Relaxed structures: Ba2TiSnO6

A uniaxial stress strained Ba2TiSnO6 along [110]. Positive strain is tensile. The atoms and the rest of the lattice relaxed, so that the only stress is the imposed one.

Ba2TiSnO6 (P4/mmm), unstable to distortion according to a learned potential, relaxed in LAK (VASP):
{"group": "P4/mmm", "cell": {"a": 4.107, "c": 8.178}, "sites": [["Ba", "2h", 0.5, 0.5, 0.2429], ["O", "2e", 0, 0.5, 0.5], ["O", "2f", 0, 0.5, 0], ["O", "2g", 0, 0, 0.2414], ["Sn", "1b", 0, 0, 0.5], ["Ti", "1a", 0, 0, 0]]}

Ba2TiSnO6 (P4/mmm), +1.5% uniaxial strain along [110], relaxed in r2SCAN (VASP):
{"group": "Cmmm", "cell": {"a": 5.747, "b": 5.848, "c": 8.081}, "sites": [["Ba", "4l", 0, 0.5, 0.2427], ["O", "4e", 0.25, 0.25, 0], ["O", "4f", 0.25, 0.25, 0.5], ["O", "4k", 0, 0, 0.2411], ["Sn", "2d", 0, 0, 0.5], ["Ti", "2a", 0, 0, 0]]}

Ba2TiSnO6 (P4/mmm), +1.5% uniaxial strain along [110], relaxed in PBEsol (VASP):
{"group": "Cmmm", "cell": {"a": 5.719, "b": 5.823, "c": 8.045}, "sites": [["Ba", "4l", 0, 0.5, 0.242], ["O", "4e", 0.25, 0.25, 0], ["O", "4f", 0.25, 0.25, 0.5], ["O", "4k", 0, 0, 0.2404], ["Sn", "2d", 0, 0, 0.5], ["Ti", "2a", 0, 0, 0]]}

Ba2TiSnO6 (P4/mmm), +1.5% uniaxial strain along [110], relaxed in LAK (VASP):
{"group": "Cmmm", "cell": {"a": 5.795, "b": 5.896, "c": 8.143}, "sites": [["Ba", "4l", 0, 0.5, 0.2429], ["O", "4e", 0.25, 0.25, 0], ["O", "4f", 0.25, 0.25, 0.5], ["O", "4k", 0, 0, 0.2414], ["Sn", "2d", 0, 0, 0.5], ["Ti", "2a", 0, 0, 0]]}

Ba2TiSnO6 (P4/mmm), +3% uniaxial strain along [110], relaxed in r2SCAN (VASP):
{"group": "Cmmm", "cell": {"a": 5.734, "b": 5.935, "c": 8.05}, "sites": [["Ba", "4l", 0, 0.5, 0.2427], ["O", "4e", 0.25, 0.25, 0], ["O", "4f", 0.25, 0.25, 0.5], ["O", "4k", 0, 0, 0.2411], ["Sn", "2d", 0, 0, 0.5], ["Ti", "2a", 0, 0, 0]]}

Ba2TiSnO6 (P4/mmm), +3% uniaxial strain along [110], relaxed in PBEsol (VASP):
{"group": "Cmmm", "cell": {"a": 5.704, "b": 5.909, "c": 8.016}, "sites": [["Ba", "4l", 0, 0.5, 0.242], ["O", "4e", 0.25, 0.25, 0], ["O", "4f", 0.25, 0.25, 0.5], ["O", "4k", 0, 0, 0.2404], ["Sn", "2d", 0, 0, 0.5], ["Ti", "2a", 0, 0, 0]]}

Ba2TiSnO6 (P4/mmm), +3% uniaxial strain along [110], relaxed in LAK (VASP):
{"group": "Cmmm", "cell": {"a": 5.783, "b": 5.983, "c": 8.11}, "sites": [["Ba", "4l", 0, 0.5, 0.2429], ["O", "4e", 0.25, 0.25, 0], ["O", "4f", 0.25, 0.25, 0.5], ["O", "4k", 0, 0, 0.2414], ["Sn", "2d", 0, 0, 0.5], ["Ti", "2a", 0, 0, 0]]}

Ba2TiSnO6 (P4/mmm), +4.5% uniaxial strain along [110], relaxed in r2SCAN (VASP):
{"group": "Cmmm", "cell": {"a": 5.723, "b": 6.021, "c": 8.02}, "sites": [["Ba", "4l", 0, 0.5, 0.2427], ["O", "4e", 0.25, 0.25, 0], ["O", "4f", 0.25, 0.25, 0.5], ["O", "4k", 0, 0, 0.2412], ["Sn", "2d", 0, 0, 0.5], ["Ti", "2a", 0, 0, 0]]}

Ba2TiSnO6 (P4/mmm), +4.5% uniaxial strain along [110], relaxed in PBEsol (VASP):
{"group": "Cmmm", "cell": {"a": 5.691, "b": 5.995, "c": 7.988}, "sites": [["Ba", "4l", 0, 0.5, 0.242], ["O", "4e", 0.25, 0.25, 0], ["O", "4f", 0.25, 0.25, 0.5], ["O", "4k", 0, 0, 0.2405], ["Sn", "2d", 0, 0, 0.5], ["Ti", "2a", 0, 0, 0]]}

Ba2TiSnO6 (P4/mmm), +4.5% uniaxial strain along [110], relaxed in LAK (VASP):
{"group": "Cmmm", "cell": {"a": 5.772, "b": 6.07, "c": 8.079}, "sites": [["Ba", "4l", 0, 0.5, 0.2429], ["O", "4e", 0.25, 0.25, 0], ["O", "4f", 0.25, 0.25, 0.5], ["O", "4k", 0, 0, 0.2414], ["Sn", "2d", 0, 0, 0.5], ["Ti", "2a", 0, 0, 0]]}

Ba2TiSnO6 (P4/mmm), +4.5% uniaxial strain along [110], other dimensions held, relaxed in r2SCAN (VASP):
{"group": "Cmmm", "cell": {"a": 5.762, "b": 6.021, "c": 8.114}, "sites": [["Ba", "4l", 0, 0.5, 0.2424], ["O", "4e", 0.25, 0.25, 0], ["O", "4f", 0.25, 0.25, 0.5], ["O", "4k", 0, 0, 0.2409], ["Sn", "2d", 0, 0, 0.5], ["Ti", "2a", 0, 0, 0]]}

Ba2TiSnO6 (P4/mmm), +4.5% uniaxial strain along [110], other dimensions held, relaxed in PBEsol (VASP):
{"group": "Cmmm", "cell": {"a": 5.736, "b": 5.995, "c": 8.076}, "sites": [["Ba", "4l", 0, 0.5, 0.2416], ["O", "4e", 0.25, 0.25, 0], ["O", "4f", 0.25, 0.25, 0.5], ["O", "4k", 0, 0, 0.2401], ["Sn", "2d", 0, 0, 0.5], ["Ti", "2a", 0, 0, 0]]}

Ba2TiSnO6 (P4/mmm), +4.5% uniaxial strain along [110], other dimensions held, relaxed in LAK (VASP):
{"group": "Cmmm", "cell": {"a": 5.809, "b": 6.07, "c": 8.178}, "sites": [["Ba", "4l", 0, 0.5, 0.2426], ["O", "4e", 0.25, 0.25, 0], ["O", "4f", 0.25, 0.25, 0.5], ["O", "4k", 0, 0, 0.2412], ["Sn", "2d", 0, 0, 0.5], ["Ti", "2a", 0, 0, 0]]}
